Relaxed structures: MgSe

In MgSe, one Mg atom in 24 (site 2 of 2) was replaced by Ca or Ag. All runs used one cell of 48 atoms, in which the atoms and the lattice relaxed.

Ca substituting for Mg (site 2 of 2) in MgSe (Pmmn), 1 in 24, relaxed in HSE06:
48
Lattice="-8.4909 0.0154 -6.2163 8.4909 0.0154 -6.2163 0 -13.0689 0.0324" pbc="T T T"
Se -2.091 -8.524 -10.334
Se 2.123 -8.513 -10.289
Se 2.123 -4.625 -10.258
Se -2.13 -4.499 -10.33
Mg -2.087 -11.066 -9.78
Mg 2.123 -11.015 -9.769
Mg -2.16 -1.956 -9.75
Ca 2.123 -1.87 -9.816
Mg -4.231 -8.467 -8.881
Mg -4.257 -4.544 -8.858
Mg 0.001 -8.495 -8.819
Mg 4.245 -8.495 -8.819
Mg -0.036 -4.587 -8.817
Mg 4.282 -4.587 -8.817
Se 0.011 -11.053 -8.269
Se 4.234 -11.053 -8.269
Se -4.222 -11.008 -8.344
Se -4.285 -1.996 -8.292
Se -0.149 -2.072 -8.156
Se 4.395 -2.072 -8.156
Se -4.254 -6.516 -7.196
Se -0.016 -6.545 -7.152
Se 4.261 -6.545 -7.152
Mg -4.22 -12.992 -6.735
Mg -0.036 0.013 -6.672
Mg 4.281 0.013 -6.672
Mg -6.368 -6.564 -5.72
Mg -2.147 -6.524 -5.713
Mg 2.123 -6.524 -5.717
Mg 6.392 -6.524 -5.713
Se -6.368 -12.809 -5.368
Se 2.123 0.01 -5.255
Se -2.16 -0.004 -5.216
Se 6.406 -0.004 -5.216
Se -2.154 -8.54 -4.117
Se 2.123 -8.536 -4.123
Se -2.116 -4.515 -4.114
Se 2.123 -4.505 -4.13
Mg -2.158 -11.082 -3.564
Mg 2.123 -11.082 -3.571
Mg 2.123 -1.955 -3.589
Mg -2.085 -1.972 -3.534
Mg -0.014 -8.482 -2.665
Mg 0.011 -4.559 -2.642
Se -0.023 -11.023 -2.128
Se 0.039 -2.011 -2.076
Se 0.008 -6.531 -0.98
Mg -0.025 -13.007 -0.519

Ca substituting for Mg (site 2 of 2) in MgSe (Pmmn), 1 in 24, relaxed in PBEsol:
48
Lattice="-8.4487 0.014 -6.1883 8.4487 0.014 -6.1883 0 -13.0548 0.0292" pbc="T T T"
Se -2.08 -8.525 -10.31
Se 2.112 -8.515 -10.262
Se -2.119 -4.485 -10.306
Se 2.112 -4.605 -10.237
Ca 2.112 -1.874 -9.758
Mg -2.078 -11.061 -9.733
Mg 2.112 -11.014 -9.719
Mg -2.146 -1.951 -9.697
Mg -4.21 -8.454 -8.851
Mg 0 -8.484 -8.787
Mg 4.224 -8.484 -8.787
Mg -0.035 -4.588 -8.789
Mg 4.26 -4.588 -8.789
Mg -4.236 -4.544 -8.828
Se -4.202 -10.988 -8.287
Se 0.01 -11.034 -8.215
Se 4.214 -11.034 -8.215
Se -4.263 -2.005 -8.235
Se -0.138 -2.082 -8.103
Se 4.362 -2.082 -8.103
Se -4.233 -6.509 -7.173
Se -0.016 -6.537 -7.127
Se 4.24 -6.537 -7.127
Mg -4.2 -12.983 -6.703
Mg -0.035 0.01 -6.64
Mg 4.259 0.01 -6.64
Mg -6.337 -6.558 -5.7
Mg -2.138 -6.516 -5.692
Mg 2.112 -6.515 -5.697
Mg 6.362 -6.516 -5.692
Se -6.337 -12.813 -5.331
Se -2.149 -0.008 -5.186
Se 2.112 0.011 -5.226
Se 6.373 -0.008 -5.186
Se -2.144 -8.539 -4.121
Se 2.112 -8.537 -4.126
Se -2.105 -4.499 -4.117
Se 2.112 -4.489 -4.134
Mg 2.112 -1.947 -3.567
Mg -2.146 -11.075 -3.545
Mg 2.112 -11.075 -3.548
Mg -2.078 -1.965 -3.508
Mg -0.014 -8.468 -2.663
Mg 0.011 -4.558 -2.64
Se -0.023 -11.002 -2.099
Se 0.039 -2.019 -2.046
Se 0.009 -6.523 -0.985
Mg -0.025 -12.997 -0.514

Ca substituting for Mg (site 2 of 2) in MgSe (Pmmn), 1 in 24, relaxed in r2SCAN:
48
Lattice="-8.4883 0.0164 -6.1522 8.4883 0.0164 -6.1522 0 -13.0962 0.034" pbc="T T T"
Se -2.089 -8.558 -10.27
Se -2.129 -4.49 -10.263
Se 2.122 -8.551 -10.223
Se 2.122 -4.62 -10.192
Mg -2.087 -11.083 -9.651
Ca 2.122 -1.881 -9.692
Mg 2.122 -11.037 -9.63
Mg -2.156 -1.964 -9.623
Mg -4.23 -8.487 -8.819
Mg 0.001 -8.514 -8.754
Mg 4.244 -8.514 -8.754
Mg -0.036 -4.59 -8.751
Mg 4.28 -4.59 -8.751
Mg -4.256 -4.546 -8.793
Se -4.221 -11.011 -8.215
Se -4.282 -2.014 -8.166
Se 0.008 -11.055 -8.136
Se 4.236 -11.055 -8.136
Se -0.144 -2.092 -8.03
Se 4.388 -2.092 -8.03
Se -4.253 -6.528 -7.153
Se -0.017 -6.555 -7.106
Se 4.261 -6.555 -7.106
Mg -4.22 -13.018 -6.641
Mg -0.036 0.013 -6.579
Mg 4.28 0.013 -6.579
Mg -6.366 -6.582 -5.685
Mg -2.148 -6.537 -5.676
Mg 2.122 -6.536 -5.682
Mg 6.392 -6.537 -5.676
Se -6.366 -12.837 -5.279
Se 2.122 0.011 -5.171
Se -2.161 -0.004 -5.131
Se 6.405 -0.004 -5.131
Se -2.155 -8.575 -4.118
Se 2.122 -8.571 -4.124
Se -2.115 -4.506 -4.111
Se 2.122 -4.495 -4.129
Mg -2.157 -11.099 -3.499
Mg 2.122 -11.099 -3.505
Mg -2.088 -1.98 -3.471
Mg 2.122 -1.962 -3.526
Mg -0.015 -8.504 -2.666
Mg 0.012 -4.562 -2.641
Se -0.023 -11.027 -2.062
Se 0.038 -2.03 -2.014
Se 0.009 -6.545 -1.001
Mg -0.024 -13.035 -0.488

Ag substituting for Mg (site 2 of 2) in MgSe (Pmmn), 1 in 24, spin-polarized, relaxed in HSE06:
48
Lattice="-8.5008 0.03 -6.1862 8.5008 0.03 -6.1862 0 -13.0137 0.0633" pbc="T T T"
Se -2.13 -8.486 -10.253
Se -2.144 -4.47 -10.261
Se 2.125 -8.42 -10.228
Se 2.125 -4.583 -10.019
Ag 2.125 -1.99 -10.006
Mg -2.182 -1.915 -9.773
Mg -2.129 -11.021 -9.678
Mg 2.125 -10.964 -9.629
Mg -4.259 -8.429 -8.785
Mg -0.016 -8.401 -8.778
Mg 4.267 -8.401 -8.778
Mg -4.264 -4.505 -8.797
Mg -0.08 -4.484 -8.707
Mg 4.331 -4.484 -8.707
Se -0.047 -1.939 -8.365
Se 4.297 -1.939 -8.365
Se -4.254 -10.964 -8.206
Se -0.012 -10.928 -8.192
Se 4.263 -10.928 -8.192
Se -4.268 -1.965 -8.246
Se -4.261 -6.46 -7.122
Se -0.025 -6.476 -7.088
Se 4.276 -6.476 -7.088
Mg 0.025 -12.976 -6.657
Mg 4.226 -12.976 -6.657
Mg -4.244 -12.965 -6.585
Mg -6.376 -6.462 -5.669
Mg -2.144 -6.51 -5.654
Mg 2.125 -6.501 -5.674
Mg 6.394 -6.51 -5.654
Se -2.089 0.019 -5.242
Se 2.125 0 -5.233
Se 6.34 0.019 -5.242
Se -6.376 -12.878 -5.146
Se -2.12 -8.516 -4.067
Se 2.125 -8.516 -4.079
Se -2.106 -4.5 -4.075
Se 2.125 -4.485 -4.092
Mg -2.068 -1.945 -3.586
Mg -2.121 -11.051 -3.491
Mg 2.125 -11.054 -3.497
Mg 2.125 -1.942 -3.544
Mg 0.008 -8.459 -2.599
Mg 0.014 -4.535 -2.611
Se 0.018 -1.995 -2.06
Se 0.003 -10.994 -2.019
Se 0.01 -6.49 -0.935
Mg -0.006 -12.995 -0.399

Ag substituting for Mg (site 2 of 2) in MgSe (Pmmn), 1 in 24, spin-polarized, relaxed in PBEsol:
48
Lattice="-8.4674 0.0275 -6.1463 8.4674 0.0275 -6.1463 0 -13.0013 0.0576" pbc="T T T"
Se -2.13 -8.499 -10.215
Se 2.117 -8.421 -10.193
Se -2.137 -4.459 -10.223
Se 2.117 -4.549 -9.992
Ag 2.117 -1.969 -9.884
Mg -2.189 -1.914 -9.707
Mg -2.121 -11.024 -9.601
Mg 2.117 -10.953 -9.554
Mg -4.247 -4.518 -8.753
Mg -4.247 -8.431 -8.739
Mg -0.019 -8.38 -8.744
Mg 4.253 -8.38 -8.744
Mg -0.074 -4.474 -8.673
Mg 4.307 -4.474 -8.673
Se -0.042 -1.926 -8.322
Se 4.275 -1.926 -8.322
Se -4.253 -1.988 -8.161
Se -4.242 -10.958 -8.126
Se -0.013 -10.895 -8.113
Se 4.247 -10.895 -8.113
Se -4.243 -6.465 -7.086
Se -0.024 -6.463 -7.059
Se 4.258 -6.463 -7.059
Mg 0.031 -12.963 -6.621
Mg 4.203 -12.963 -6.621
Mg -4.231 0.03 -6.585
Mg 2.117 -6.502 -5.651
Mg -2.133 -6.509 -5.628
Mg 6.367 -6.509 -5.628
Mg -6.351 -6.441 -5.638
Se -2.072 0.02 -5.204
Se 2.117 -0.014 -5.191
Se 6.306 0.02 -5.204
Se -6.351 -12.888 -5.082
Se -2.104 -8.527 -4.069
Se 2.117 -8.531 -4.083
Se -2.097 -4.486 -4.077
Se 2.117 -4.477 -4.091
Mg -2.045 -1.941 -3.561
Mg -2.113 -11.051 -3.454
Mg 2.117 -11.059 -3.469
Mg 2.117 -1.947 -3.504
Mg 0.013 -8.458 -2.593
Mg 0.013 -4.545 -2.607
Se 0.008 -10.986 -1.98
Se 0.019 -2.016 -2.015
Se 0.009 -6.493 -0.94
Mg -0.003 0.003 -0.439

Ag substituting for Mg (site 2 of 2) in MgSe (Pmmn), 1 in 24, spin-polarized, relaxed in r2SCAN:
48
Lattice="-8.4949 0.0264 -6.1131 8.4949 0.0264 -6.1131 0 -13.055 0.0548" pbc="T T T"
Se -2.128 -8.54 -10.187
Se 2.124 -8.486 -10.161
Se -2.139 -4.468 -10.188
Se 2.124 -4.593 -9.98
Ag 2.124 -2.001 -9.894
Mg -2.18 -1.932 -9.622
Mg -2.124 -11.055 -9.535
Mg 2.124 -10.997 -9.473
Mg -4.254 -8.471 -8.719
Mg -0.016 -8.434 -8.711
Mg 4.263 -8.434 -8.711
Mg -4.258 -4.524 -8.723
Mg -0.061 -4.492 -8.647
Mg 4.309 -4.492 -8.647
Se -0.039 -1.955 -8.224
Se 4.287 -1.955 -8.224
Se -4.251 -10.987 -8.067
Se -4.266 -2.002 -8.094
Se -0.015 -10.941 -8.042
Se 4.262 -10.941 -8.042
Se -4.255 -6.494 -7.078
Se -0.024 -6.495 -7.045
Se 4.271 -6.495 -7.045
Mg 0.026 -13.019 -6.556
Mg 4.222 -13.019 -6.556
Mg -4.236 -13.016 -6.487
Mg -6.371 -6.503 -5.639
Mg -2.14 -6.53 -5.617
Mg 2.124 -6.524 -5.638
Mg 6.388 -6.53 -5.617
Se -6.371 -12.908 -5.058
Se -2.087 0.018 -5.141
Se 2.124 -0.006 -5.131
Se 6.334 0.018 -5.141
Se -2.12 -8.566 -4.074
Se 2.124 -8.568 -4.084
Se -2.108 -4.494 -4.075
Se 2.124 -4.484 -4.089
Mg -2.067 -1.958 -3.509
Mg 2.124 -1.961 -3.468
Mg -2.123 -11.082 -3.422
Mg 2.124 -11.088 -3.432
Mg 0.007 -8.497 -2.606
Mg 0.011 -4.551 -2.61
Se 0.004 -11.014 -1.954
Se 0.019 -2.029 -1.981
Se 0.007 -6.52 -0.965
Mg -0.011 -13.042 -0.374
